Relaxed structures: HfSnS3Te

In HfSnS3Te, one S atom in 12 (site 1 of 3) was replaced by P or Cl. All runs used one cell of 24 atoms, in which the atoms and the lattice relaxed.

HfSnS3Te (P3m1), relaxed in r2SCAN+D3(BJ):
{"group": "P3m1", "cell": {"a": 3.737, "c": 12.424}, "sites": [["Hf", "1a", 0, 0, 0.3829], ["S", "1a", 0, 0, 0.7391], ["S", "1b", "1/3", "2/3", 0.2704], ["S", "1c", "2/3", "1/3", 0.4938], ["Sn", "1b", "1/3", "2/3", 0.8549], ["Te", "1c", "2/3", "1/3", 0.0089]]}

HfSnS3Te (P3m1), relaxed in rVV10:
{"group": "P3m1", "cell": {"a": 3.776, "c": 12.521}, "sites": [["Hf", "1a", 0, 0, 0.3841], ["S", "1a", 0, 0, 0.7333], ["S", "1b", "1/3", "2/3", 0.4955], ["S", "1c", "2/3", "1/3", 0.2709], ["Sn", "1c", "2/3", "1/3", 0.8511], ["Te", "1b", "1/3", "2/3", 0.015]]}

P substituting for S (site 1 of 3) in HfSnS3Te (P3m1), 1 in 12, relaxed in r2SCAN+D3(BJ):
{"group": "P3m1", "cell": {"a": 7.458, "c": 12.099}, "sites": [["Hf", "1b", "1/3", "2/3", 0.6182], ["Hf", "3d", 0.3281, 0.1641, 0.6227], ["P", "1a", 0, 0, 0.7438], ["S", "1b", "1/3", "2/3", 0.2636], ["S", "1c", "2/3", "1/3", 0.5075], ["S", "3d", 0.0026, 0.5013, 0.7357], ["S", "3d", 0.1669, 0.3339, 0.5049], ["S", "3d", 0.331, 0.1655, 0.2601], ["Sn", "1a", 0, 0, 0.1389], ["Sn", "3d", 0.0014, 0.5007, 0.1436], ["Te", "1c", "2/3", "1/3", 0.984], ["Te", "3d", 0.1686, 0.3371, 0.981]]}

P substituting for S (site 1 of 3) in HfSnS3Te (P3m1), 1 in 12, relaxed in rVV10:
{"group": "P3m1", "cell": {"a": 7.539, "c": 12.256}, "sites": [["Hf", "1b", "1/3", "2/3", 0.6156], ["Hf", "3d", 0.3286, 0.1643, 0.6213], ["P", "1a", 0, 0, 0.7437], ["S", "1b", "1/3", "2/3", 0.271], ["S", "1c", "2/3", "1/3", 0.5062], ["S", "3d", 0.0029, 0.5014, 0.7337], ["S", "3d", 0.1663, 0.3327, 0.5036], ["S", "3d", 0.3278, 0.1639, 0.2652], ["Sn", "1a", 0, 0, 0.1391], ["Sn", "3d", 0.0014, 0.5007, 0.1497], ["Te", "1c", "2/3", "1/3", 0.9802], ["Te", "3d", 0.1729, 0.3457, 0.9745]]}

P substituting for S (site 1 of 3) in HfSnS3Te (P3m1), 1 in 12, relaxed in r2SCAN+rVV10:
{"group": "P3m1", "cell": {"a": 7.461, "c": 12.123}, "sites": [["Hf", "1b", "1/3", "2/3", 0.6183], ["Hf", "3d", 0.3282, 0.1641, 0.6228], ["P", "1a", 0, 0, 0.7439], ["S", "1b", "1/3", "2/3", 0.2637], ["S", "1c", "2/3", "1/3", 0.5077], ["S", "3d", 0.0025, 0.5013, 0.7357], ["S", "3d", 0.1669, 0.3339, 0.5051], ["S", "3d", 0.3307, 0.1654, 0.26], ["Sn", "1a", 0, 0, 0.1386], ["Sn", "3d", 0.0015, 0.5007, 0.1437], ["Te", "1c", "2/3", "1/3", 0.9838], ["Te", "3d", 0.1687, 0.3375, 0.9807]]}

Cl substituting for S (site 1 of 3) in HfSnS3Te (P3m1), 1 in 12, relaxed in r2SCAN+D3(BJ):
{"group": "P3m1", "cell": {"a": 7.472, "c": 12.475}, "sites": [["Cl", "1a", 0, 0, 0.734], ["Hf", "1b", "1/3", "2/3", 0.6165], ["Hf", "3d", 0.3474, 0.1737, 0.6132], ["S", "1b", "1/3", "2/3", 0.2615], ["S", "1c", "2/3", "1/3", 0.4977], ["S", "3d", 0.1648, 0.3297, 0.5081], ["S", "3d", 0.3326, 0.1663, 0.2617], ["S", "3d", 0.5015, 0.0031, 0.7287], ["Sn", "1a", 0, 0, 0.1459], ["Sn", "3d", 0.5002, 0.0004, 0.1462], ["Te", "1c", "2/3", "1/3", 0.9924], ["Te", "3d", 0.1668, 0.3335, 0.9927]]}

Cl substituting for S (site 1 of 3) in HfSnS3Te (P3m1), 1 in 12, relaxed in rVV10:
{"group": "P3m1", "cell": {"a": 7.551, "c": 12.572}, "sites": [["Cl", "1a", 0, 0, 0.7338], ["Hf", "1b", "1/3", "2/3", 0.6155], ["Hf", "3d", 0.3476, 0.1738, 0.6121], ["S", "1b", "1/3", "2/3", 0.2677], ["S", "1c", "2/3", "1/3", 0.496], ["S", "3d", 0.1648, 0.3295, 0.5066], ["S", "3d", 0.3316, 0.1658, 0.2673], ["S", "3d", 0.5016, 0.0032, 0.7283], ["Sn", "1a", 0, 0, 0.1484], ["Sn", "3d", 0.5002, 0.0005, 0.1503], ["Te", "1c", "2/3", "1/3", 0.9864], ["Te", "3d", 0.1675, 0.3351, 0.986]]}

Cl substituting for S (site 1 of 3) in HfSnS3Te (P3m1), 1 in 12, relaxed in r2SCAN+rVV10:
{"group": "P3m1", "cell": {"a": 7.475, "c": 12.478}, "sites": [["Cl", "1a", 0, 0, 0.7341], ["Hf", "1b", "1/3", "2/3", 0.6167], ["Hf", "3d", 0.3474, 0.1737, 0.6135], ["S", "1b", "1/3", "2/3", 0.2615], ["S", "1c", "2/3", "1/3", 0.4979], ["S", "3d", 0.1648, 0.3297, 0.5082], ["S", "3d", 0.3327, 0.1664, 0.2616], ["S", "3d", 0.5015, 0.0031, 0.729], ["Sn", "1a", 0, 0, 0.1457], ["Sn", "3d", 0.5002, 0.0004, 0.146], ["Te", "1c", "2/3", "1/3", 0.9921], ["Te", "3d", 0.1668, 0.3336, 0.9924]]}
